Relaxed structures: La2W3O12

In La2W3O12, one La atom in 4 was replaced by Sc or Cd. All runs used one cell of 34 atoms, in which the atoms and the lattice relaxed.

La2W3O12 (C2/c), relaxed in HSE06:
{"group": "C2/c", "cell": {"a": 7.936, "b": 11.902, "c": 11.72, "beta": 109.48}, "sites": [["La", "8f", 0.1815, 0.1272, 0.5951], ["O", "8f", 0.0087, 0.0403, 0.3842], ["O", "8f", 0.07, 0.3026, 0.464], ["O", "8f", 0.1179, 0.2116, 0.9313], ["O", "8f", 0.1384, 0.4609, 0.9426], ["O", "8f", 0.1891, 0.2029, 0.2837], ["O", "8f", 0.2214, 0.4157, 0.1898], ["W", "4e", 0, 0.1171, 0.25], ["W", "8f", 0.1529, 0.3524, 0.0443]]}

Sc substituting for La in La2W3O12 (C2/c), 1 in 4, relaxed in HSE06:
34
Lattice="3.9806 -6.0105 -0.0087 3.833 5.9118 0.0148 -3.8477 0.0699 10.7403" pbc="T T T"
O 3.251 -2.339 0.431
O 2.603 0.491 0.433
W 4.971 -1.748 0.541
O 2.673 3.429 0.778
La 1.077 -1.485 1.065
O 3.507 -5.494 1.316
O 4.951 -0.93 2.122
O 1.657 -3.59 2.332
W 3.07 -4.523 2.763
O 4.455 -3.462 2.95
O 0.881 -1.143 3.429
O 2.701 -5.378 4.312
La 4.84 -1.548 4.45
O 3.166 0.305 4.734
O 2.973 3.318 4.902
O 2.72 -2.607 4.955
W 0.97 -1.956 5.016
O 1.035 1.96 5.795
W 2.812 1.567 5.879
O 0.859 -3.679 6.088
O 0.845 -0.751 6.207
Sc -1.079 1.688 6.306
O 1.584 5.656 6.614
O -0.279 3.688 7.393
O 2.951 0.839 7.482
W 1.05 4.643 8.004
O 2.382 3.538 8.289
O -0.976 1.302 8.433
O 0.535 5.475 9.517
La 2.894 1.544 9.739
O 1.265 -3.313 9.913
O 1.382 -0.403 10.135
W -1.015 1.914 10.113
O 0.709 2.505 10.253

Sc substituting for La in La2W3O12 (C2/c), 1 in 4, relaxed in PBEsol:
34
Lattice="3.9259 -5.874 -0.0146 3.8326 5.8119 0.0131 -3.8307 0.0549 10.7213" pbc="T T T"
O 3.234 -2.322 0.441
O 2.627 0.457 0.451
W 4.948 -1.682 0.556
O 2.682 3.341 0.813
La 1.074 -1.448 1.061
O 3.442 -5.393 1.266
O 4.923 -0.821 2.129
O 1.587 -3.495 2.353
W 3.009 -4.45 2.751
O 4.399 -3.378 2.93
O 0.877 -1.005 3.406
O 2.641 -5.272 4.331
La 4.787 -1.492 4.432
O 3.128 0.331 4.716
O 2.983 3.296 4.83
O 2.679 -2.505 4.976
W 0.935 -1.829 5.002
O 1.036 2.035 5.796
W 2.815 1.573 5.909
O 0.827 -3.554 6.136
O 0.731 -0.601 6.192
Sc -1.042 1.627 6.307
O 1.511 5.519 6.585
O 3.558 -2.327 7.454
O 2.933 0.734 7.475
W 1.017 4.501 7.992
O 2.392 3.394 8.171
O -0.93 1.144 8.394
O 0.593 5.375 9.52
La 2.912 1.513 9.703
O 1.271 -3.227 9.822
O 1.366 -0.363 10.095
W -0.979 1.837 10.052
O 0.735 2.495 10.176

Sc substituting for La in La2W3O12 (C2/c), 1 in 4, relaxed in r2SCAN:
34
Lattice="3.9315 -5.9215 -0.0214 3.8358 5.8574 0.0211 -3.8334 0.0696 10.7742" pbc="T T T"
O 3.256 -2.351 0.437
O 2.621 0.48 0.441
W 4.96 -1.691 0.558
O 2.665 3.368 0.839
La 1.08 -1.46 1.075
O 3.45 -5.43 1.288
O 4.897 -0.82 2.117
O 1.597 -3.529 2.364
W 3.02 -4.476 2.762
O 4.405 -3.405 2.945
O 0.891 -1.027 3.442
O 2.652 -5.299 4.338
La 4.791 -1.491 4.441
O 3.128 0.357 4.739
O 2.988 3.324 4.862
O 2.679 -2.517 5.01
W 0.935 -1.845 5.037
O 1.039 2.052 5.835
W 2.816 1.592 5.934
O 0.824 -3.578 6.168
O 0.731 -0.619 6.221
Sc -1.039 1.648 6.349
O 1.502 5.566 6.631
O 3.567 -2.333 7.508
O 2.921 0.759 7.498
W 1.019 4.547 8.038
O 2.394 3.449 8.221
O -0.907 1.146 8.441
O 0.597 5.426 9.561
La 2.916 1.538 9.742
O 1.296 -3.236 9.836
O 1.38 -0.367 10.145
W -0.982 1.86 10.084
O 0.721 2.532 10.226

Cd substituting for La in La2W3O12 (C2/c), 1 in 4, spin-polarized, relaxed in HSE06:
34
Lattice="4.0599 -5.9786 0.114 3.9782 5.923 -0.1268 -3.9859 -0.1987 10.8899" pbc="T T T"
O 3.295 -2.432 0.438
W 5.038 -1.863 0.458
O 2.596 0.373 0.634
O 2.733 3.386 0.635
La 1.044 -1.58 1.045
O 3.468 -5.519 1.391
O 5.052 -1.059 2.041
O 1.718 -3.53 2.513
W 3.056 -4.597 2.885
O 4.464 -3.613 3.224
O 0.842 -0.984 3.388
O 2.586 -5.483 4.38
La 4.983 -1.534 4.383
O 3.551 0.478 4.662
O 3.226 3.367 4.692
O 2.738 -2.088 5.012
W 1.007 -1.683 5.009
O 1.62 2.473 5.824
W 3.347 1.68 5.886
O 0.705 -0.365 6.101
O 1.009 -3.443 6.236
Cd -1.083 1.156 6.592
O 1.402 5.252 6.609
O 3.13 0.851 7.424
O -0.291 3.081 7.539
W 0.976 4.195 8.009
O 2.381 3.285 8.518
O -1.078 0.708 8.804
O 0.374 5.085 9.452
La 2.888 1.19 9.838
O 1.211 -3.783 10.225
O 1.317 -0.799 10.185
W -1.09 1.461 10.39
O 0.67 2.012 10.488

Cd substituting for La in La2W3O12 (C2/c), 1 in 4, spin-polarized, relaxed in PBEsol:
34
Lattice="3.957 -5.8467 0.0233 3.9057 5.8124 0.0107 -3.8342 0.0055 10.8426" pbc="T T T"
O 3.267 -2.342 0.433
W 5 -1.712 0.531
O 2.652 0.431 0.57
O 2.733 3.341 0.786
La 1.076 -1.477 1.04
O 3.449 -5.387 1.28
O 4.965 -0.875 2.113
O 1.586 -3.458 2.401
W 2.993 -4.459 2.769
O 4.382 -3.412 3.063
O 0.973 -0.927 3.407
O 2.588 -5.357 4.278
La 4.87 -1.477 4.452
O 3.281 0.427 4.769
O 3.135 3.377 4.77
W 0.958 -1.68 5.04
O 2.683 -2.322 5.091
O 1.272 2.26 5.884
W 3.005 1.645 5.996
O 0.708 -0.373 6.169
O 0.807 -3.358 6.251
Cd -0.916 1.472 6.46
O 1.423 5.352 6.649
O 3.019 0.757 7.541
O -0.364 3.392 7.783
W 1.053 4.382 8.116
O 2.481 3.34 8.34
O -0.896 0.896 8.661
O 0.654 5.313 9.619
La 3.005 1.444 9.829
O 1.333 -3.343 10.019
O 1.425 -0.433 10.204
W -0.923 1.711 10.238
O 0.809 2.364 10.352
